Relaxed structures: Ti13Co2

One point defect at a time was put into Ti13Co2: Ti vacancy (site 2 of 7); Ti vacancy (site 4 of 7); Ti-on-Co antisite. The perfect cell has 30 atoms. Its lattice was held, and the atoms relaxed.

Ti13Co2 (P-1), relaxed in r2SCAN:
{"group": "P-1", "cell": {"a": 5.424, "b": 6.89, "c": 7.509, "alpha": 116.87, "beta": 92.75, "gamma": 100.46}, "sites": [["Co", "2i", 0.1842, 0.255, 0.3357], ["Ti", "1a", 0, 0, 0], ["Ti", "2i", 0.0342, 0.443, 0.6692], ["Ti", "2i", 0.1999, 0.0163, 0.6408], ["Ti", "2i", 0.2459, 0.3994, 0.0026], ["Ti", "2i", 0.2575, 0.8553, 0.2203], ["Ti", "2i", 0.4256, 0.7997, 0.8461], ["Ti", "2i", 0.4768, 0.6538, 0.4239]]}

Ti13Co2 (P-1), relaxed in PBEsol:
{"group": "P-1", "cell": {"a": 5.345, "b": 6.805, "c": 7.439, "alpha": 116.51, "beta": 92.25, "gamma": 100.29}, "sites": [["Co", "2i", 0.1824, 0.2514, 0.3341], ["Ti", "1a", 0, 0, 0], ["Ti", "2i", 0.0378, 0.4455, 0.6707], ["Ti", "2i", 0.2012, 0.0156, 0.6376], ["Ti", "2i", 0.2462, 0.3959, 0.0006], ["Ti", "2i", 0.2589, 0.8523, 0.2182], ["Ti", "2i", 0.4247, 0.8006, 0.847], ["Ti", "2i", 0.4747, 0.6533, 0.4233]]}

Ti13Co2 (P-1), relaxed in r2SCAN+rVV10:
{"group": "P-1", "cell": {"a": 5.406, "b": 6.867, "c": 7.491, "alpha": 116.87, "beta": 92.74, "gamma": 100.39}, "sites": [["Co", "2i", 0.1839, 0.2547, 0.3358], ["Ti", "1a", 0, 0, 0], ["Ti", "2i", 0.0347, 0.4431, 0.6695], ["Ti", "2i", 0.2007, 0.0167, 0.6405], ["Ti", "2i", 0.2465, 0.399, 0.0026], ["Ti", "2i", 0.2571, 0.855, 0.2199], ["Ti", "2i", 0.4249, 0.7996, 0.8461], ["Ti", "2i", 0.4763, 0.6537, 0.4237]]}

A neutral Ti vacancy (site 2 of 7) in Ti13Co2 (P-1), 30-atom cell, relaxed in r2SCAN:
29
Lattice="-1.5559 3.2888 6.6222 -4.1842 -6.7683 0.0603 5.1075 -3.4974 6.6012" pbc="T T T"
Ti -3.978 -6.376 0.622
Ti -1.313 -1.574 2.356
Ti -2.525 -4.184 2.528
Co -0.438 0.254 3.56
Ti -2.184 -6.651 3.731
Ti 0.785 -2.514 4.13
Ti 0.438 -5.698 4.476
Co -1.416 -3.877 4.555
Ti -1.662 -1.522 5.151
Ti -3.763 -4.745 5.25
Ti -0.663 -8.379 5.357
Ti 2.554 -4.378 5.607
Ti 2.27 -7.387 6.258
Ti 0.732 -0.768 6.352
Ti -2.018 0.944 6.5
Ti -0.134 -3.477 6.597
Ti -1.443 -5.96 6.777
Ti -2.726 -2.986 7.309
Ti 2.446 -2.76 7.733
Ti 1.194 -5.393 7.881
Ti 0.094 1.531 8.046
Ti -1.258 -1.029 8.515
Co 0.301 -2.869 8.875
Ti -0.077 -7.831 9.014
Ti -1.356 -4.69 9.244
Ti 1.414 -0.461 9.404
Ti 2.093 -3.032 10.443
Ti 0.938 -5.738 10.649
Co 3.082 -0.292 11.252

A neutral Ti vacancy (site 2 of 7) in Ti13Co2 (P-1), 30-atom cell, relaxed in PBEsol:
29
Lattice="-1.493 3.2728 6.597 -4.1315 -6.694 0.0121 5.065 -3.4256 6.5874" pbc="T T T"
Ti -3.962 -6.34 0.698
Ti -1.343 -1.613 2.38
Ti -2.564 -4.123 2.498
Co -0.365 0.305 3.249
Ti -1.984 -6.454 3.63
Ti 0.983 -2.292 4.225
Ti 0.645 -5.692 4.496
Co -1.488 -3.835 4.502
Ti -1.557 -1.457 5.069
Ti -3.861 -4.822 5.164
Ti -0.448 -8.249 5.303
Ti 2.611 -4.239 5.638
Ti 2.22 -7.327 6.323
Ti -0.101 -3.491 6.429
Ti 0.606 -0.768 6.543
Ti -1.41 -5.88 6.587
Ti -2.002 0.833 6.567
Ti -2.619 -2.916 7.152
Ti 2.433 -2.639 7.675
Ti 1.164 -5.276 7.822
Ti 0.077 1.545 8.032
Ti -1.276 -1.008 8.655
Ti -0.108 -7.569 8.802
Co 0.331 -2.842 8.785
Ti -1.296 -4.621 9.107
Ti 1.386 -0.42 9.411
Ti 2.166 -2.909 10.408
Ti 0.989 -5.563 10.627
Co 3.182 -0.301 11.149

A neutral Ti vacancy (site 2 of 7) in Ti13Co2 (P-1), 30-atom cell, relaxed in r2SCAN+rVV10:
29
Lattice="-1.5462 3.2767 6.6058 -4.1746 -6.7494 0.0592 5.0917 -3.4842 6.5884" pbc="T T T"
Ti -3.97 -6.358 0.63
Ti -1.313 -1.574 2.355
Ti -2.521 -4.177 2.52
Co -0.433 0.258 3.546
Ti -2.173 -6.63 3.725
Ti 0.788 -2.5 4.122
Ti 0.442 -5.687 4.465
Co -1.415 -3.866 4.544
Ti -1.654 -1.512 5.14
Ti -3.758 -4.731 5.239
Ti -0.657 -8.355 5.346
Ti 2.543 -4.363 5.593
Ti 2.256 -7.367 6.251
Ti 0.731 -0.769 6.342
Ti -2.011 0.939 6.489
Ti -0.134 -3.468 6.579
Ti -1.436 -5.946 6.758
Ti -2.713 -2.977 7.288
Ti 2.443 -2.75 7.712
Ti 1.188 -5.376 7.863
Ti 0.093 1.529 8.028
Ti -1.255 -1.027 8.5
Co 0.302 -2.865 8.853
Ti -0.082 -7.801 8.984
Ti -1.351 -4.683 9.222
Ti 1.409 -0.46 9.383
Ti 2.088 -3.022 10.419
Ti 0.939 -5.715 10.626
Co 3.083 -0.297 11.223

A neutral Ti-on-Co antisite in Ti13Co2 (P-1), 30-atom cell, relaxed in r2SCAN:
30
Lattice="-1.5559 3.2888 6.6222 -4.1842 -6.7683 0.0603 5.1075 -3.4974 6.6012" pbc="T T T"
Ti -3.792 -6.386 2.292
Ti -1.33 -1.619 2.271
Ti -2.722 -3.883 2.934
Ti -1.853 -6.395 3.937
Ti 0.898 -2.101 4.217
Co -0.932 -4.008 4.441
Ti 0.73 -6.12 4.489
Ti -0.36 0.629 4.682
Ti -1.824 -1.771 5.141
Ti -0.597 -8.483 5.233
Ti 2.28 -4.263 5.56
Ti -3.19 -4.18 5.788
Ti -2.359 0.527 6.549
Ti -1.242 -6.092 6.579
Ti -0.335 -3.464 6.644
Ti 1.774 -7.611 6.689
Ti 0.582 -0.872 6.725
Ti 2.512 -2.683 7.63
Ti -2.865 -2.523 7.714
Ti 1.147 -5.21 8.027
Ti -0.051 1.402 8.092
Ti -0.213 -7.45 8.686
Co 0.286 -2.949 8.891
Ti -1.261 -0.864 8.937
Ti -1.569 -4.748 8.988
Ti 1.353 -0.489 9.531
Ti 2.066 -3.129 10.368
Ti 0.537 -5.518 10.837
Co 3.291 -0.867 10.914
Ti 3.419 -0.253 13.049

A neutral Ti-on-Co antisite in Ti13Co2 (P-1), 30-atom cell, relaxed in PBEsol:
30
Lattice="-1.493 3.2728 6.597 -4.1315 -6.694 0.0121 5.065 -3.4256 6.5874" pbc="T T T"
Ti -3.712 -6.336 2.272
Ti -1.322 -1.565 2.258
Ti -2.637 -3.838 2.853
Ti -1.8 -6.312 3.9
Ti 0.911 -2.055 4.171
Co -0.878 -3.939 4.403
Ti 0.75 -6.017 4.467
Ti -0.356 0.72 4.64
Ti -1.759 -1.697 5.108
Ti -0.568 -8.37 5.184
Ti 2.288 -4.194 5.551
Ti -3.081 -4.116 5.699
Ti -2.307 0.569 6.518
Ti 1.793 -7.487 6.625
Ti -1.193 -6.013 6.56
Ti -0.288 -3.411 6.596
Ti 0.584 -0.845 6.646
Ti 2.518 -2.618 7.597
Ti -2.774 -2.512 7.625
Ti 1.181 -5.137 7.979
Ti 0.009 1.413 8.027
Ti -0.148 -7.389 8.675
Co 0.296 -2.898 8.825
Ti -1.23 -0.843 8.843
Ti -1.496 -4.699 8.975
Ti 1.354 -0.475 9.443
Ti 2.072 -3.047 10.319
Ti 0.607 -5.412 10.77
Co 3.147 -0.74 10.94
Ti 3.5 -0.17 13.062

A neutral Ti-on-Co antisite in Ti13Co2 (P-1), 30-atom cell, relaxed in r2SCAN+rVV10:
30
Lattice="-1.5462 3.2767 6.6058 -4.1746 -6.7494 0.0592 5.0917 -3.4842 6.5884" pbc="T T T"
Ti -3.782 -6.376 2.289
Ti -1.333 -1.616 2.267
Ti -2.72 -3.873 2.929
Ti -1.847 -6.377 3.926
Ti 0.897 -2.093 4.207
Co -0.928 -3.996 4.431
Ti 0.727 -6.099 4.484
Ti -0.354 0.63 4.669
Ti -1.816 -1.765 5.131
Ti -0.596 -8.457 5.224
Ti 2.271 -4.248 5.548
Ti -3.182 -4.168 5.774
Ti -2.348 0.53 6.533
Ti -1.244 -6.075 6.565
Ti -0.332 -3.455 6.63
Ti 1.776 -7.587 6.673
Ti 0.581 -0.871 6.707
Ti 2.504 -2.673 7.614
Ti -2.851 -2.52 7.695
Ti 1.143 -5.197 8.006
Ti -0.046 1.395 8.072
Ti -0.213 -7.433 8.663
Co 0.286 -2.943 8.871
Ti -1.257 -0.864 8.913
Ti -1.566 -4.738 8.97
Ti 1.351 -0.489 9.508
Ti 2.063 -3.119 10.347
Ti 0.541 -5.5 10.81
Co 3.285 -0.857 10.89
Ti 3.415 -0.247 13.023
